Relaxed structures: Si4GeSn3

In Si4GeSn3, a fraction x of the Ge atoms was replaced by C. Every composition used one cell of 16 atoms with 2 of these sites, and the atoms and the lattice relaxed.

Si4GeSn3 (Cm), relaxed in r2SCAN (VASP):
{"group": "Cm", "cell": {"a": 7.188, "b": 4.152, "c": 13.757, "beta": 90.0}, "sites": [["Ge", "2a", 0.1663, 0.5, 0.9594], ["Si", "2a", 0.1668, 0.5, 0.3035], ["Si", "2a", 0.1668, 0.5, 0.4759], ["Si", "2a", 0.3334, 0, 0.7], ["Si", "2a", 0.3335, 0, 0.5277], ["Sn", "2a", 0.1668, 0.5, 0.7673], ["Sn", "2a", 0.3329, 0, 0.0302], ["Sn", "2a", 0.3334, 0, 0.2361]]}

Si4GeSn3 (Cm), relaxed in PBEsol (VASP):
{"group": "Cm", "cell": {"a": 7.166, "b": 4.14, "c": 13.71, "beta": 90.0}, "sites": [["Ge", "2a", 0.1668, 0.5, 0.9591], ["Si", "2a", 0.1668, 0.5, 0.3038], ["Si", "2a", 0.1668, 0.5, 0.4766], ["Si", "2a", 0.333, 0, 0.6995], ["Si", "2a", 0.3333, 0, 0.5268], ["Sn", "2a", 0.1663, 0.5, 0.767], ["Sn", "2a", 0.3334, 0, 0.2363], ["Sn", "2a", 0.3336, 0, 0.0308]]}

Si8GeCSn6 (Cm), relaxed in r2SCAN (VASP):
{"group": "Cm", "cell": {"a": 27.804, "b": 4.051, "c": 7.037, "beta": 104.64}, "sites": [["C", "2a", 0.0202, 0, 0.3551], ["Ge", "2a", 0.0198, 0.5, 0.8547], ["Si", "2a", 0.1452, 0.5, 0.3201], ["Si", "2a", 0.1477, 0, 0.8053], ["Si", "2a", 0.2339, 0.5, 0.405], ["Si", "2a", 0.2349, 0, 0.8968], ["Si", "2a", 0.2599, 0.5, 0.0934], ["Si", "2a", 0.2636, 0, 0.5969], ["Si", "2a", 0.3472, 0.5, 0.1787], ["Si", "2a", 0.3519, 0, 0.6861], ["Sn", "2a", 0.1039, 0, 0.4381], ["Sn", "2a", 0.116, 0.5, 0.9501], ["Sn", "2a", 0.3857, 0.5, 0.5446], ["Sn", "2a", 0.3865, 0, 0.0592], ["Sn", "2a", 0.4904, 0.5, 0.6225], ["Sn", "2a", 0.4932, 0, 0.1935]]}

Si8GeCSn6 (Cm), relaxed in PBEsol (VASP):
{"group": "Cm", "cell": {"a": 27.71, "b": 4.036, "c": 7.014, "beta": 104.65}, "sites": [["C", "2a", 0.0199, 0, 0.3542], ["Ge", "2a", 0.0196, 0.5, 0.856], ["Si", "2a", 0.1453, 0.5, 0.3214], ["Si", "2a", 0.1477, 0, 0.8037], ["Si", "2a", 0.2341, 0.5, 0.4059], ["Si", "2a", 0.235, 0, 0.8962], ["Si", "2a", 0.2592, 0.5, 0.093], ["Si", "2a", 0.2639, 0, 0.5969], ["Si", "2a", 0.3468, 0.5, 0.1774], ["Si", "2a", 0.3524, 0, 0.6865], ["Sn", "2a", 0.1033, 0, 0.437], ["Sn", "2a", 0.1161, 0.5, 0.9508], ["Sn", "2a", 0.386, 0.5, 0.5433], ["Sn", "2a", 0.3868, 0, 0.0599], ["Sn", "2a", 0.4906, 0.5, 0.6217], ["Sn", "2a", 0.4934, 0, 0.1962]]}

Si4CSn3 (Cm), relaxed in r2SCAN (VASP):
{"group": "Cm", "cell": {"a": 6.869, "b": 3.957, "c": 13.237, "beta": 90.01}, "sites": [["C", "2a", 0.3336, 0, 0.0414], ["Si", "2a", 0.1661, 0.5, 0.4657], ["Si", "2a", 0.1667, 0.5, 0.2882], ["Si", "2a", 0.3332, 0, 0.5225], ["Si", "2a", 0.3334, 0, 0.7004], ["Sn", "2a", 0.1661, 0.5, 0.7788], ["Sn", "2a", 0.1667, 0.5, 0.994], ["Sn", "2a", 0.3342, 0, 0.2091]]}

Si4CSn3 (Cm), relaxed in PBEsol (VASP):
{"group": "Cm", "cell": {"a": 6.838, "b": 3.939, "c": 13.213, "beta": 90.01}, "sites": [["C", "2a", 0.3334, 0, 0.0408], ["Si", "2a", 0.1661, 0.5, 0.4658], ["Si", "2a", 0.1671, 0.5, 0.2882], ["Si", "2a", 0.3332, 0, 0.5223], ["Si", "2a", 0.3332, 0, 0.7002], ["Sn", "2a", 0.1658, 0.5, 0.7801], ["Sn", "2a", 0.1667, 0.5, 0.9947], ["Sn", "2a", 0.3346, 0, 0.2079]]}
